Relaxed structures from a DFT study of B on N's site in AlN (P63mc)

They can include metastable forms and reference structures, such as a clean host or a free molecule. Learned potentials proposed many of the starting structures, and made any amorphous part.

A periodic cell (Al78BN77, charge +4), relaxed in r2SCAN:
156
Lattice="10.8748 2.6908 4.9791 6.2141 5.3816 -9.9581 -1.5535 8.0724 9.9581" pbc="T T T"
Al 7.867 6.198 -7.38
N 4.68 6.281 -5.536
N 7.761 6.279 -5.521
N 10.86 6.291 -5.545
N 6.216 8.921 -5.403
Al 4.678 4.463 -4.947
Al 9.327 7.182 -4.924
Al 12.42 7.171 -4.949
Al 6.221 7.11 -4.827
N 4.686 4.492 -3.062
N 15.545 7.175 -3.058
N 10.876 9.864 -3.065
N 14.003 9.865 -3.076
N 7.787 4.479 -3.038
N 6.228 7.158 -2.981
N 9.327 7.182 -3.031
N 12.432 7.176 -3.041
N 7.777 9.869 -3.027
Al 3.164 3.566 -2.515
Al 6.234 3.578 -2.466
Al 13.975 6.265 -2.459
Al 12.41 8.964 -2.464
Al 4.661 6.275 -2.442
Al 7.789 6.266 -2.421
Al 10.878 6.282 -2.437
Al 15.442 8.891 -2.415
Al 6.219 8.973 -2.439
Al 9.327 8.975 -2.438
N 1.564 0.915 -0.559
N 3.178 3.556 -0.608
N 6.235 3.58 -0.57
N 4.648 6.274 -0.555
N 13.991 6.28 -0.556
N 6.212 8.978 -0.554
N 12.449 8.984 -0.563
N 4.663 11.678 -0.557
N 7.771 11.675 -0.561
N 10.895 11.667 -0.583
N 14.028 11.674 -0.62
N 7.775 6.276 -0.526
N 10.882 6.288 -0.502
N 9.327 8.978 -0.542
Al 1.75 4.565 -0.208
Al 3.144 1.776 0.007
Al 4.71 4.486 0.011
Al 7.777 4.471 0.02
Al 10.883 4.476 0.032
Al 3.122 7.212 0.022
Al 6.205 7.185 0.016
Al 9.308 7.193 0.032
Al 12.456 7.194 0.018
Al 4.662 9.877 0.028
Al 7.761 9.879 0.019
Al 10.884 9.884 0.013
Al 13.994 9.887 0.026
Al 6.219 12.547 0.024
Al 9.337 12.555 0.017
N 1.3 4.422 1.772
N 3.083 1.792 1.907
N 4.614 4.476 1.908
N 7.749 4.47 1.921
N 3.07 7.144 1.916
N 6.181 7.176 1.912
N 4.648 9.862 1.924
N 7.75 9.881 1.915
N 10.88 9.889 1.911
N 14.007 9.889 1.911
N 6.2 12.562 1.921
N 9.317 12.565 1.917
N 12.443 12.562 1.906
N 15.542 12.564 1.946
N 10.876 4.505 2.007
N 9.3 7.194 1.982
N 12.457 7.197 1.969
Al 10.88 6.322 2.332
Al 3.12 3.549 2.5
Al 6.192 3.572 2.507
Al 9.29 3.572 2.49
Al 1.51 6.326 2.527
Al 4.636 6.275 2.505
Al 7.708 6.26 2.458
Al 3.1 8.963 2.509
Al 6.203 8.971 2.5
Al 9.313 9.032 2.471
Al 12.443 9.032 2.473
Al 4.661 11.64 2.523
Al 7.777 11.66 2.513
Al 10.882 11.687 2.502
Al 13.987 11.678 2.528
Al 9.341 14.343 2.518
Al 12.429 14.351 2.508
Al -0.001 3.154 2.816
N 3.063 3.59 4.375
N 6.189 3.58 4.407
N 9.308 3.605 4.421
N 1.536 6.249 4.397
N 7.692 6.247 4.366
N 4.633 6.268 4.399
N 3.106 8.957 4.403
N 6.217 8.967 4.402
N 9.31 9.02 4.378
N 12.44 9.02 4.378
N 4.67 11.656 4.414
N 7.767 11.677 4.412
N 10.873 11.689 4.402
N 13.983 11.679 4.42
N 12.426 14.365 4.412
N 10.875 6.391 4.64
Al 10.874 4.457 4.779
Al 9.125 7.254 4.757
Al 4.641 4.484 4.993
Al 7.728 4.469 4.981
Al 3.095 7.171 4.997
Al 6.159 7.181 4.977
Al 1.565 9.855 4.991
Al 4.659 9.857 4.996
Al 7.746 9.896 4.993
Al 10.874 9.914 4.973
Al 6.218 12.535 5.029
Al 9.319 12.572 5.01
Al 12.428 12.572 5.004
Al 13.979 15.234 5
Al 1.564 4.492 5.061
B 10.871 6.928 6.052
N 9.568 7.112 6.748
N 0.005 7.174 6.906
N 3.115 7.17 6.891
N 6.254 7.172 6.874
N 7.797 9.839 6.894
N 1.567 9.856 6.892
N 4.676 9.86 6.893
N 10.871 9.884 6.876
N 9.323 12.568 6.916
N 12.427 12.559 6.906
Al 7.751 6.249 7.465
Al 1.567 6.283 7.506
Al 4.668 6.279 7.481
Al 0.035 8.957 7.47
Al 3.129 8.959 7.482
Al 6.224 8.969 7.486
Al 9.357 9.018 7.505
Al 7.785 11.654 7.503
Al 10.874 11.683 7.496
N 9.336 8.944 9.375
N 3.121 8.962 9.382
N 6.23 8.967 9.379
N 7.788 11.653 9.41
N 10.874 11.653 9.405
Al 6.229 7.182 9.966
Al 9.314 7.186 10.034
Al 4.676 9.857 9.972
Al 7.773 9.855 9.98
Al 10.875 9.86 9.993
N 4.656 9.863 11.873
N 7.777 9.866 11.881
Al 9.326 8.973 12.487

A periodic cell (Al32BN31, charge +4), relaxed in r2SCAN:
64
Lattice="7.7677 2.6908 -4.9791 -1.5535 8.0724 -4.9791 7.7677 2.6908 4.9791" pbc="T T T"
N 4.669 9.851 -8.066
N 7.755 9.852 -8.056
Al 6.208 8.95 -7.481
Al 7.778 4.479 -5.587
N 4.665 6.276 -5.59
N 6.211 8.949 -5.593
N 3.12 9.003 -5.591
N 9.304 8.995 -5.594
N 10.844 11.663 -5.595
N 7.779 6.313 -5.494
Al 4.644 4.512 -4.971
Al 3.104 7.178 -5.013
Al 6.183 7.176 -4.971
Al 9.357 7.206 -4.979
Al 4.694 9.838 -5.01
Al 7.732 9.83 -5.008
Al 10.856 9.877 -4.99
Al 12.42 12.511 -4.979
N 1.538 4.472 -3.114
N 4.647 4.499 -3.078
N 10.88 4.504 -3.077
N 3.1 7.181 -3.116
N 6.196 7.18 -3.077
N 9.338 7.176 -3.086
N 12.451 7.169 -3.119
N 4.663 9.887 -3.115
N 7.766 9.879 -3.115
N 10.88 9.864 -3.094
N 14 9.85 -3.119
Al 6.084 3.514 -2.558
Al 7.767 6.43 -2.554
Al 9.456 3.51 -2.543
Al 3.09 3.582 -2.501
Al 1.575 6.279 -2.513
Al 4.631 6.296 -2.497
Al 10.888 6.294 -2.502
Al 3.118 8.952 -2.514
Al 6.211 8.988 -2.501
Al 9.337 8.98 -2.507
Al 12.43 8.969 -2.506
Al 10.874 11.643 -2.506
Al 0 3.731 -2.404
B 7.757 4.488 -1.387
N 3.137 3.597 -0.606
N 6.449 3.723 -0.648
N 9.093 3.719 -0.647
N 7.768 6.009 -0.649
N 4.639 6.291 -0.613
N 10.891 6.292 -0.614
N 6.221 8.94 -0.607
N 9.299 8.942 -0.612
N 1.599 0.871 -0.519
N 13.958 6.253 -0.515
Al 3.142 1.818 0.01
Al 4.659 4.537 -0.032
Al 10.889 4.534 -0.03
Al 6.168 7.152 -0.031
Al 9.363 7.162 -0.03
Al 7.764 9.825 0.01
Al 7.777 4.481 0.547
N 10.863 4.48 1.864
N 7.773 4.482 2.307
Al 6.09 3.517 2.575
Al 9.456 3.51 2.573

A periodic cell (Al78BN77, charge +3, atomic moments summing to 0.5 μB), relaxed in r2SCAN:
156
Lattice="10.8748 2.6908 4.9791 6.2141 5.3816 -9.9581 -1.5535 8.0724 9.9581" pbc="T T T"
Al 7.843 6.239 -7.455
N 7.794 6.264 -5.571
N 10.88 6.273 -5.566
N 6.026 8.84 -5.584
Al 4.664 4.475 -4.956
Al 9.357 7.168 -4.954
Al 12.427 7.171 -4.973
Al 6.361 7.092 -4.816
N 4.66 4.519 -3.081
N 7.766 4.496 -3.06
N 9.314 7.169 -3.062
N 12.421 7.176 -3.071
N 15.549 7.231 -3.051
N 7.733 9.851 -3.086
N 10.849 9.861 -3.076
N 13.932 9.857 -3.134
N 6.225 7.17 -3
Al 15.518 9.042 -2.601
Al 3.105 3.598 -2.474
Al 6.215 3.594 -2.471
Al 10.874 6.274 -2.47
Al 13.977 6.303 -2.479
Al 9.306 8.962 -2.476
Al 12.397 8.962 -2.502
Al 4.657 6.277 -2.418
Al 7.793 6.264 -2.415
Al 6.211 8.975 -2.42
B 15.579 10.739 -0.987
N 1.564 0.895 -0.572
N 3.108 3.59 -0.576
N 6.211 3.585 -0.574
N 10.864 6.283 -0.568
N 13.99 6.329 -0.577
N 9.303 8.97 -0.579
N 12.401 8.959 -0.59
N 15.554 9.198 -0.605
N 14.225 11.521 -0.643
N 10.908 11.647 -0.591
N 4.661 11.669 -0.552
N 7.775 11.655 -0.582
N 4.653 6.279 -0.545
N 7.761 6.281 -0.54
N 6.203 8.973 -0.548
Al 3.127 1.796 -0.001
Al 1.561 4.484 0.016
Al 4.659 4.481 0.029
Al 7.757 4.486 0.03
Al 10.866 4.494 0.023
Al 3.099 7.176 0.044
Al 6.205 7.179 0.044
Al 9.313 7.181 0.03
Al 12.405 7.166 0.02
Al 4.654 9.872 0.043
Al 7.76 9.868 0.028
Al 10.845 9.858 0.014
Al 6.226 12.549 0.011
Al 9.33 12.552 0.003
Al 13.848 9.793 0.133
N 3.109 1.792 1.901
N 1.515 4.445 1.929
N 4.641 4.479 1.922
N 7.756 4.484 1.929
N 10.871 4.488 1.937
N 3.088 7.169 1.937
N 6.199 7.182 1.933
N 9.317 7.184 1.929
N 12.425 7.185 1.919
N 4.649 9.882 1.935
N 7.759 9.872 1.917
N 10.878 9.867 1.909
N 12.458 12.542 1.883
N 6.217 12.561 1.909
N 9.332 12.553 1.901
N 13.971 9.863 1.961
N 15.532 12.57 1.96
Al 3.097 3.579 2.501
Al 6.198 3.578 2.492
Al 9.307 3.588 2.487
Al 1.53 6.274 2.5
Al 4.648 6.277 2.511
Al 7.753 6.287 2.498
Al 10.87 6.291 2.489
Al 3.097 8.973 2.514
Al 6.205 8.978 2.513
Al 9.314 8.984 2.5
Al 12.399 8.961 2.548
Al 4.661 11.672 2.505
Al 7.784 11.655 2.504
Al 10.88 11.657 2.501
Al 9.339 14.341 2.495
Al 12.434 14.351 2.501
Al 13.978 11.663 2.555
N 3.063 3.571 4.4
N 6.182 3.576 4.385
N 9.31 3.59 4.413
N 1.517 6.255 4.402
N 4.64 6.275 4.409
N 7.752 6.288 4.4
N 10.871 6.285 4.415
N 3.095 8.977 4.412
N 6.203 8.984 4.411
N 9.321 8.994 4.39
N 12.421 8.966 4.432
N 4.654 11.7 4.404
N 7.775 11.664 4.399
N 10.886 11.669 4.397
N 13.98 11.662 4.43
N 12.435 14.352 4.402
Al 10.879 4.481 4.834
Al 7.724 4.486 4.934
Al 9.302 7.208 4.938
Al 1.562 4.493 4.998
Al 4.639 4.483 4.983
Al 3.092 7.177 4.989
Al 6.191 7.186 4.978
Al 1.556 9.889 4.992
Al 4.65 9.875 4.994
Al 7.765 9.873 4.989
Al 10.869 9.881 5
Al 6.237 12.53 5.008
Al 9.33 12.555 4.995
Al 12.426 12.564 5.012
Al 13.979 15.245 4.995
N 9.307 7.223 6.828
N -0.004 7.18 6.896
N 3.097 7.172 6.888
N 6.212 7.175 6.895
N 1.557 9.884 6.891
N 4.657 9.878 6.892
N 7.761 9.881 6.89
N 10.87 9.883 6.899
N 9.319 12.561 6.894
N 12.43 12.582 6.908
Al 7.779 6.273 7.34
Al 10.806 6.255 7.357
Al 1.549 6.279 7.479
Al 4.652 6.273 7.461
Al 0.013 8.975 7.465
Al 3.107 8.97 7.473
Al 6.214 8.978 7.463
Al 9.314 9.001 7.461
Al 7.769 11.669 7.488
Al 10.875 11.679 7.488
N 6.242 8.948 9.37
N 3.116 8.961 9.373
N 9.32 9.004 9.374
N 7.76 11.673 9.391
N 10.874 11.687 9.392
Al 6.188 7.191 9.968
Al 4.665 9.86 9.961
Al 7.76 9.895 9.975
Al 10.876 9.903 9.976
Al 9.319 7.33 10.09
N 4.669 9.856 11.858
N 7.771 9.867 11.874
Al 9.321 9 12.502

A periodic cell (Al32BN31, charge +4), relaxed in HSE06:
64
Lattice="7.7677 2.6908 -4.9791 -1.5535 8.0724 -4.9791 7.7677 2.6908 4.9791" pbc="T T T"
N 4.629 9.842 -8.053
N 7.722 9.856 -8.063
Al 6.18 8.951 -7.438
N 7.742 6.285 -5.576
N 10.821 11.671 -5.579
N 4.634 6.273 -5.547
N 3.089 8.957 -5.548
N 6.186 8.96 -5.548
N 9.289 8.963 -5.547
Al 7.773 4.482 -5.28
Al 9.311 7.172 -5.128
Al 3.078 7.156 -4.973
Al 6.177 7.172 -4.981
Al 4.646 9.839 -4.952
Al 10.842 9.864 -4.978
Al 12.401 12.547 -4.978
Al 4.672 4.512 -4.926
Al 7.73 9.821 -4.944
B 9.361 5.41 -3.228
N 1.517 4.493 -3.053
N 4.639 4.501 -3.05
N 10.626 4.657 -3.096
N 9.333 6.885 -3.098
N 3.041 7.199 -3.074
N 6.16 7.161 -3.076
N 12.469 7.208 -3.073
N 7.744 9.805 -3.061
N 10.846 9.818 -3.077
N 4.61 9.872 -3.064
N 13.955 9.878 -3.062
Al 3.055 3.588 -2.512
Al 1.522 6.274 -2.476
Al 4.597 6.291 -2.457
Al 3.128 8.943 -2.462
Al 6.164 8.967 -2.466
Al 9.304 9.008 -2.46
Al 12.431 8.993 -2.461
Al 10.849 11.598 -2.477
Al 5.917 3.417 -2.363
Al 9.333 3.429 -2.346
Al 7.621 6.388 -2.348
Al 11.06 6.398 -2.315
N 1.552 0.864 -0.606
N 3.106 3.589 -0.616
N 6.202 3.584 -0.57
N 4.624 6.286 -0.576
N 13.969 6.278 -0.551
N 9.293 8.927 -0.601
N 6.176 8.961 -0.581
N 9.291 3.572 -0.529
N 7.73 6.262 -0.534
N 10.879 6.285 -0.507
Al 3.097 1.792 -0.152
Al 4.633 4.512 0.014
Al 6.152 7.187 0.04
Al 9.299 7.17 0.047
Al 7.731 9.835 -0.01
Al 7.74 4.473 0.06
Al 10.86 4.481 0.055
N 10.871 4.468 1.939
N 7.764 4.47 1.959
Al 9.324 3.543 2.458
Al 6.208 3.578 2.498
Al 7.727 6.295 2.462

A periodic cell (Al32BN31, charge +3, net moment 1 μB), relaxed in HSE06:
64
Lattice="7.7677 2.6908 -4.9791 -1.5535 8.0724 -4.9791 7.7677 2.6908 4.9791" pbc="T T T"
N 7.716 9.866 -8.059
N 4.626 9.846 -8.045
Al 6.176 8.95 -7.438
N 7.719 6.317 -5.616
N 9.291 8.96 -5.553
N 10.837 11.674 -5.572
N 4.628 6.278 -5.545
N 3.084 8.962 -5.545
N 6.175 8.97 -5.546
Al 7.865 4.538 -5.143
Al 9.3 7.158 -5.104
Al 3.071 7.162 -4.975
Al 6.175 7.177 -4.984
Al 10.841 9.864 -4.976
Al 12.412 12.564 -4.971
Al 4.687 4.511 -4.932
Al 4.634 9.849 -4.942
Al 7.733 9.817 -4.947
B 9.325 5.391 -3.42
N 1.522 4.493 -3.058
N 4.64 4.503 -3.052
N 10.645 4.627 -3.101
N 9.319 6.916 -3.099
N 6.168 7.149 -3.071
N 3.041 7.205 -3.072
N 7.742 9.791 -3.069
N 10.837 9.817 -3.074
N 13.942 9.875 -3.067
N 12.454 7.189 -3.049
N 4.606 9.879 -3.047
Al 3.063 3.585 -2.506
Al 1.518 6.276 -2.476
Al 4.595 6.292 -2.458
Al 3.093 8.963 -2.465
Al 6.163 8.959 -2.466
Al 9.297 8.961 -2.473
Al 12.419 8.983 -2.459
Al 10.84 11.605 -2.471
Al 5.968 3.452 -2.378
Al 9.308 3.462 -2.348
Al 7.637 6.345 -2.348
Al 11.011 6.362 -2.327
N 1.566 0.83 -0.643
N 3.111 3.592 -0.617
N 6.195 3.586 -0.563
N 4.624 6.281 -0.573
N 9.295 8.923 -0.601
N 6.175 8.956 -0.579
N 9.296 3.568 -0.522
N 7.731 6.265 -0.525
N 10.886 6.28 -0.506
N 14.028 6.311 -0.51
Al 3.075 1.79 -0.121
Al 4.63 4.503 0.027
Al 6.153 7.184 0.038
Al 9.305 7.167 0.044
Al 7.735 9.831 -0.015
Al 7.74 4.47 0.054
Al 10.865 4.477 0.052
N 7.764 4.469 1.938
N 10.866 4.468 1.931
Al 9.318 3.535 2.452
Al 6.226 3.592 2.536
Al 7.725 6.288 2.454

A periodic cell (Al32BN31, charge +2), relaxed in HSE06:
64
Lattice="7.7677 2.6908 -4.9791 -1.5535 8.0724 -4.9791 7.7677 2.6908 4.9791" pbc="T T T"
N 7.711 9.87 -8.055
N 4.624 9.856 -8.037
Al 6.166 8.951 -7.443
N 7.69 6.349 -5.658
N 10.843 11.677 -5.565
N 4.621 6.281 -5.544
N 3.071 8.962 -5.534
N 6.161 8.977 -5.547
N 9.295 8.955 -5.548
Al 7.951 4.59 -5.093
Al 9.281 7.134 -5.097
Al 3.062 7.163 -4.971
Al 6.17 7.181 -4.987
Al 7.731 9.812 -4.954
Al 10.841 9.865 -4.969
Al 12.423 12.577 -4.961
Al 4.707 4.513 -4.922
Al 4.617 9.857 -4.937
B 9.352 5.401 -3.535
N 1.528 4.492 -3.06
N 10.657 4.617 -3.079
N 9.317 6.925 -3.077
N 6.172 7.141 -3.069
N 3.039 7.202 -3.065
N 7.739 9.779 -3.081
N 10.828 9.822 -3.065
N 13.93 9.876 -3.078
N 4.647 4.5 -3.046
N 12.447 7.183 -3.036
N 4.603 9.879 -3.034
Al 3.08 3.581 -2.507
Al 1.512 6.277 -2.47
Al 4.596 6.285 -2.46
Al 9.288 8.933 -2.478
Al 3.072 8.97 -2.465
Al 6.165 8.95 -2.467
Al 12.411 8.983 -2.458
Al 10.839 11.624 -2.46
Al 6.071 3.513 -2.392
Al 9.231 3.491 -2.354
Al 7.624 6.258 -2.354
Al 10.997 6.351 -2.32
N 1.576 0.795 -0.682
N 3.114 3.598 -0.623
N 4.622 6.276 -0.571
N 9.295 8.916 -0.599
N 6.176 8.952 -0.581
N 6.181 3.581 -0.54
N 9.302 3.562 -0.514
N 7.733 6.268 -0.516
N 10.898 6.28 -0.497
N 14.063 6.33 -0.492
Al 3.042 1.79 -0.111
Al 4.628 4.493 0.03
Al 7.733 4.464 0.045
Al 6.152 7.184 0.032
Al 9.308 7.163 0.044
Al 7.736 9.83 -0.019
Al 10.865 4.473 0.052
N 7.764 4.471 1.92
N 10.861 4.465 1.925
Al 9.312 3.527 2.439
Al 7.721 6.288 2.44
Al 6.241 3.601 2.554

A periodic cell (Al32BN31, charge +1, net moment 3 μB), relaxed in HSE06:
64
Lattice="7.7677 2.6908 -4.9791 -1.5535 8.0724 -4.9791 7.7677 2.6908 4.9791" pbc="T T T"
N 4.647 9.843 -8.053
N 7.789 9.836 -8.055
Al 6.216 8.97 -7.457
N 4.666 6.277 -5.555
N 7.767 6.308 -5.599
N 3.113 8.963 -5.562
N 6.218 8.977 -5.564
N 9.328 8.968 -5.563
N 10.881 11.658 -5.563
Al 7.768 4.486 -5.259
Al 0.008 7.171 -4.978
Al 3.114 7.173 -4.966
Al 6.21 7.184 -4.981
Al 9.322 7.179 -4.976
Al 4.662 9.847 -4.962
Al 7.774 9.844 -4.959
Al 10.877 9.867 -4.974
Al 12.428 12.558 -4.976
N 1.554 4.481 -3.076
N 4.623 4.485 -3.075
B 7.77 4.485 -3.097
N 10.913 4.484 -3.075
N 3.112 7.175 -3.068
N 6.196 7.211 -3.076
N 9.336 7.201 -3.074
N 12.416 7.186 -3.072
N 4.666 9.87 -3.076
N 7.774 9.858 -3.07
N 10.879 9.865 -3.077
N 13.969 9.875 -3.072
Al 3.078 3.579 -2.475
Al 1.578 6.255 -2.478
Al 4.661 6.28 -2.48
Al 10.877 6.279 -2.478
Al 3.141 8.962 -2.478
Al 6.208 9.002 -2.475
Al 9.34 8.993 -2.477
Al 12.426 8.973 -2.476
Al 10.865 11.635 -2.477
Al 6.029 3.486 -2.403
Al 9.512 3.48 -2.404
Al 7.764 6.493 -2.403
N 1.58 0.883 -0.62
N 3.101 3.584 -0.578
N 4.662 6.279 -0.585
N 10.871 6.274 -0.585
N 13.957 6.268 -0.62
N 6.216 8.979 -0.578
N 9.331 8.97 -0.583
N 6.196 3.581 -0.548
N 9.339 3.579 -0.548
N 7.766 6.3 -0.548
Al 3.117 1.792 0.001
Al 4.637 4.499 0.022
Al 7.767 4.487 -0.002
Al 10.899 4.494 0.02
Al 6.191 7.191 0.022
Al 9.34 7.187 0.018
Al 12.421 7.177 -0.002
N 7.766 4.488 1.918
N 10.886 4.486 1.909
Al 6.19 3.585 2.454
Al 9.34 3.579 2.453
Al 7.76 6.304 2.454

A periodic cell (Al32BN31, net moment 2 μB), relaxed in HSE06:
64
Lattice="7.7677 2.6908 -4.9791 -1.5535 8.0724 -4.9791 7.7677 2.6908 4.9791" pbc="T T T"
N 7.81 9.803 -8.066
N 4.648 9.879 -8.042
Al 6.218 8.987 -7.462
N 4.665 6.277 -5.551
N 7.768 6.282 -5.588
N 3.124 8.958 -5.568
N 6.22 8.975 -5.568
N 9.332 8.958 -5.56
N 10.891 11.66 -5.559
Al 7.825 4.454 -5.131
Al 4.661 4.484 -4.975
Al 3.113 7.173 -4.966
Al 6.216 7.178 -4.975
Al 9.31 7.165 -4.963
Al 4.665 9.854 -4.962
Al 7.776 9.854 -4.98
Al 10.876 9.867 -4.973
Al 12.433 12.576 -4.963
N 1.549 4.472 -3.071
N 4.584 4.493 -3.076
N 10.951 4.48 -3.087
N 3.108 7.177 -3.067
N 6.17 7.243 -3.075
N 9.305 7.184 -3.063
N 12.407 7.191 -3.06
N 4.671 9.881 -3.072
N 7.774 9.859 -3.087
N 10.874 9.868 -3.076
N 13.96 9.879 -3.059
B 7.781 4.483 -3.041
Al 9.472 3.501 -2.503
Al 3.072 3.574 -2.477
Al 1.58 6.245 -2.477
Al 4.658 6.283 -2.483
Al 10.86 6.268 -2.483
Al 3.15 8.966 -2.477
Al 6.209 9.01 -2.475
Al 9.329 8.979 -2.484
Al 12.419 8.976 -2.468
Al 10.873 11.65 -2.483
Al 6.061 3.579 -2.405
Al 7.698 6.42 -2.403
N 1.613 0.864 -0.657
N 3.097 3.58 -0.575
N 9.344 3.576 -0.589
N 4.662 6.279 -0.582
N 10.874 6.274 -0.589
N 13.981 6.281 -0.61
N 6.215 8.985 -0.573
N 9.34 8.963 -0.589
N 6.174 3.578 -0.528
N 7.757 6.322 -0.525
Al 3.127 1.784 -0.004
Al 4.633 4.495 0.033
Al 7.763 4.489 -0.043
Al 10.89 4.488 -0.001
Al 6.192 7.197 0.034
Al 9.335 7.181 0.017
Al 7.787 9.856 -0.005
N 7.769 4.486 1.888
N 10.887 4.485 1.892
Al 9.339 3.58 2.44
Al 6.202 3.598 2.463
Al 7.756 6.286 2.463

A periodic cell (Al32BN31, charge -1, net moment 1 μB), relaxed in HSE06:
64
Lattice="7.7677 2.6908 -4.9791 -1.5535 8.0724 -4.9791 7.7677 2.6908 4.9791" pbc="T T T"
N 7.816 9.834 -8.055
N 4.638 9.866 -8.058
Al 6.222 9.004 -7.471
N 4.665 6.279 -5.561
N 7.761 6.271 -5.613
N 9.336 8.947 -5.562
N 3.117 8.957 -5.574
N 6.225 8.972 -5.574
N 10.895 11.651 -5.568
Al 7.758 4.427 -5.056
Al 9.298 7.148 -4.968
Al 0.014 7.192 -4.976
Al 3.117 7.176 -4.969
Al 6.231 7.168 -4.977
Al 7.784 9.848 -4.974
Al 4.665 9.859 -4.987
Al 10.877 9.861 -4.98
Al 12.43 12.58 -4.979
N 1.551 4.479 -3.07
N 4.57 4.491 -3.096
N 10.975 4.482 -3.091
N 3.12 7.173 -3.071
N 6.199 7.228 -3.074
N 9.316 7.203 -3.07
N 12.404 7.198 -3.086
N 4.684 9.867 -3.098
N 7.777 9.855 -3.084
N 10.872 9.872 -3.082
N 13.955 9.89 -3.065
B 7.8 4.484 -3.045
Al 3.074 3.578 -2.477
Al 6.105 3.609 -2.487
Al 9.448 3.571 -2.466
Al 1.577 6.256 -2.479
Al 4.679 6.275 -2.497
Al 10.859 6.268 -2.499
Al 3.16 8.966 -2.488
Al 6.22 8.996 -2.483
Al 9.328 8.981 -2.483
Al 12.421 8.98 -2.481
Al 10.872 11.656 -2.488
Al 7.742 6.356 -2.387
N 1.589 0.875 -0.674
N 13.939 6.258 -0.678
N 3.094 3.579 -0.58
N 6.169 3.572 -0.57
N 4.667 6.28 -0.593
N 10.865 6.274 -0.599
N 6.217 8.994 -0.579
N 9.339 8.976 -0.585
N 9.384 3.555 -0.545
N 7.761 6.358 -0.501
Al 7.776 4.494 -0.132
Al 3.106 1.78 -0.007
Al 4.64 4.489 0.007
Al 10.9 4.486 0.005
Al 6.195 7.207 0.03
Al 9.335 7.193 0.023
Al 12.428 7.169 -0.018
N 7.763 4.487 1.836
N 10.888 4.491 1.894
Al 6.204 3.595 2.422
Al 9.32 3.589 2.426
Al 7.752 6.275 2.445

A periodic cell (Al32BN31, charge -2), relaxed in HSE06:
64
Lattice="7.7677 2.6908 -4.9791 -1.5535 8.0724 -4.9791 7.7677 2.6908 4.9791" pbc="T T T"
N 4.612 9.815 -8.051
N 7.828 9.805 -8.052
Al 6.217 9.007 -7.468
Al 3.091 8.953 -7.45
N 4.664 6.278 -5.553
N 7.761 6.301 -5.638
N 3.105 8.949 -5.553
N 6.219 8.98 -5.566
N 9.34 8.953 -5.557
N 10.901 11.655 -5.557
Al 0.008 7.202 -4.965
Al 3.117 7.172 -4.951
Al 6.232 7.173 -4.977
Al 9.295 7.156 -4.962
Al 7.785 9.85 -4.96
Al 4.653 9.852 -4.958
Al 10.881 9.864 -4.972
Al 12.434 12.592 -4.962
Al 7.764 4.489 -4.938
N 1.562 4.473 -3.071
N 4.585 4.468 -3.079
N 10.959 4.467 -3.074
N 3.133 7.162 -3.056
N 9.342 7.246 -3.072
N 12.398 7.193 -3.066
N 6.192 7.252 -3.079
N 4.676 9.867 -3.071
N 7.772 9.861 -3.067
N 10.871 9.871 -3.072
N 13.952 9.887 -3.066
B 7.771 4.484 -2.957
Al 3.083 3.573 -2.467
Al 6.158 3.556 -2.458
Al 9.385 3.553 -2.457
Al 1.585 6.247 -2.472
Al 4.706 6.255 -2.492
Al 7.769 6.345 -2.458
Al 10.845 6.26 -2.489
Al 3.151 8.961 -2.472
Al 6.216 9 -2.467
Al 9.33 8.993 -2.471
Al 12.42 8.975 -2.474
N 1.569 0.889 -0.656
N 13.961 6.276 -0.658
N 3.084 3.576 -0.567
N 4.669 6.276 -0.583
N 10.869 6.272 -0.587
N 6.214 8.997 -0.567
N 9.34 8.985 -0.574
N 6.123 3.541 -0.527
N 9.408 3.54 -0.526
N 7.765 6.382 -0.527
Al 7.763 4.488 -0.266
Al 3.089 1.777 0.013
Al 4.632 4.481 0.026
Al 10.9 4.481 0.018
Al 6.205 7.204 0.026
Al 9.331 7.192 0.021
Al 12.441 7.163 0.002
N 7.758 4.493 1.8
N 10.882 4.486 1.911
Al 6.218 3.608 2.431
Al 9.296 3.604 2.433
Al 7.754 6.269 2.431

A periodic cell (Al32BN31, charge +4), relaxed in DD-RSH-CAM:
64
Lattice="7.7677 2.6908 -4.9791 -1.5535 8.0724 -4.9791 7.7677 2.6908 4.9791" pbc="T T T"
N 7.727 9.857 -8.055
N 4.628 9.843 -8.046
Al 6.182 8.951 -7.437
N 7.741 6.286 -5.589
N 10.828 11.668 -5.575
N 4.636 6.273 -5.545
N 3.086 8.955 -5.548
N 6.186 8.96 -5.547
N 9.29 8.961 -5.549
Al 7.769 4.482 -5.33
Al 9.307 7.168 -5.13
Al 3.081 7.156 -4.968
Al 6.18 7.171 -4.978
Al 10.842 9.859 -4.973
Al 12.404 12.553 -4.971
Al 4.675 4.511 -4.925
Al 4.644 9.834 -4.95
Al 7.732 9.815 -4.94
B 9.356 5.41 -3.21
N 1.522 4.487 -3.058
N 10.616 4.663 -3.098
N 9.33 6.877 -3.096
N 3.045 7.192 -3.068
N 6.164 7.167 -3.071
N 12.464 7.205 -3.071
N 7.747 9.805 -3.059
N 10.848 9.823 -3.072
N 4.611 9.871 -3.064
N 13.95 9.879 -3.06
N 4.636 4.497 -3.049
Al 3.054 3.583 -2.512
Al 1.523 6.265 -2.477
Al 4.606 6.286 -2.457
Al 3.15 8.928 -2.451
Al 6.166 8.974 -2.464
Al 9.308 9.027 -2.451
Al 12.43 8.99 -2.459
Al 10.845 11.603 -2.478
Al 5.898 3.409 -2.351
Al 9.35 3.426 -2.339
Al 7.623 6.402 -2.34
Al 11.055 6.396 -2.318
N 1.552 0.864 -0.616
N 3.104 3.589 -0.618
N 6.195 3.58 -0.565
N 4.625 6.287 -0.576
N 13.965 6.276 -0.565
N 9.292 8.932 -0.597
N 6.176 8.963 -0.58
N 9.294 3.565 -0.525
N 7.727 6.269 -0.531
N 10.882 6.287 -0.509
Al 3.093 1.793 -0.155
Al 4.628 4.514 0.017
Al 7.739 4.473 0.049
Al 10.864 4.482 0.05
Al 6.149 7.19 0.044
Al 9.302 7.173 0.045
Al 7.729 9.84 -0.004
N 10.868 4.467 1.93
N 7.761 4.472 1.952
Al 9.324 3.545 2.451
Al 6.206 3.578 2.488
Al 7.726 6.301 2.452
